Relaxed structures: GaAlN2

A uniaxial stress strained GaAlN2 along [0001]. Positive strain is tensile. The atoms and the rest of the lattice relaxed, so that the only stress is the imposed one.

GaAlN2 (P3m1), -1% uniaxial strain along [0001], relaxed in PBEsol (VASP):
{"group": "P3m1", "cell": {"a": 3.153, "c": 15.125}, "sites": [["Al", "1a", 0, 0, 0.8373], ["Al", "1c", "2/3", "1/3", 0.3334], ["Al", "1c", "2/3", "1/3", 0.9998], ["Ga", "1a", 0, 0, 0.1659], ["Ga", "1a", 0, 0, 0.4995], ["Ga", "1c", "2/3", "1/3", 0.6701], ["N", "1a", 0, 0, 0.0368], ["N", "1a", 0, 0, 0.3703], ["N", "1a", 0, 0, 0.7123], ["N", "1c", "2/3", "1/3", 0.2083], ["N", "1c", "2/3", "1/3", 0.5413], ["N", "1c", "2/3", "1/3", 0.8749]]}

GaAlN2 (P3m1), +1% uniaxial strain along [0001], relaxed in PBEsol (VASP):
{"group": "P3m1", "cell": {"a": 3.14, "c": 15.431}, "sites": [["Al", "1a", 0, 0, 0.8365], ["Al", "1c", "2/3", "1/3", 0.3327], ["Al", "1c", "2/3", "1/3", 0.9991], ["Ga", "1a", 0, 0, 0.1653], ["Ga", "1a", 0, 0, 0.4988], ["Ga", "1c", "2/3", "1/3", 0.6693], ["N", "1a", 0, 0, 0.0376], ["N", "1a", 0, 0, 0.3711], ["N", "1a", 0, 0, 0.7129], ["N", "1c", "2/3", "1/3", 0.2091], ["N", "1c", "2/3", "1/3", 0.542], ["N", "1c", "2/3", "1/3", 0.8755]]}

GaAlN2 (P3m1), +2% uniaxial strain along [0001], relaxed in PBEsol (VASP):
{"group": "P3m1", "cell": {"a": 3.135, "c": 15.583}, "sites": [["Al", "1a", 0, 0, 0.8362], ["Al", "1c", "2/3", "1/3", 0.3325], ["Al", "1c", "2/3", "1/3", 0.9989], ["Ga", "1a", 0, 0, 0.165], ["Ga", "1a", 0, 0, 0.4985], ["Ga", "1c", "2/3", "1/3", 0.669], ["N", "1a", 0, 0, 0.0379], ["N", "1a", 0, 0, 0.3714], ["N", "1a", 0, 0, 0.7132], ["N", "1c", "2/3", "1/3", 0.2094], ["N", "1c", "2/3", "1/3", 0.5423], ["N", "1c", "2/3", "1/3", 0.8758]]}

GaAlN2 (P3m1), +2% uniaxial strain along [0001], other dimensions held, relaxed in PBEsol (VASP):
{"group": "P3m1", "cell": {"a": 3.147, "c": 15.583}, "sites": [["Al", "1a", 0, 0, 0.8363], ["Al", "1c", "2/3", "1/3", 0.3326], ["Al", "1c", "2/3", "1/3", 0.999], ["Ga", "1a", 0, 0, 0.1651], ["Ga", "1a", 0, 0, 0.4986], ["Ga", "1c", "2/3", "1/3", 0.6691], ["N", "1a", 0, 0, 0.0378], ["N", "1a", 0, 0, 0.3712], ["N", "1a", 0, 0, 0.7131], ["N", "1c", "2/3", "1/3", 0.2093], ["N", "1c", "2/3", "1/3", 0.5422], ["N", "1c", "2/3", "1/3", 0.8757]]}
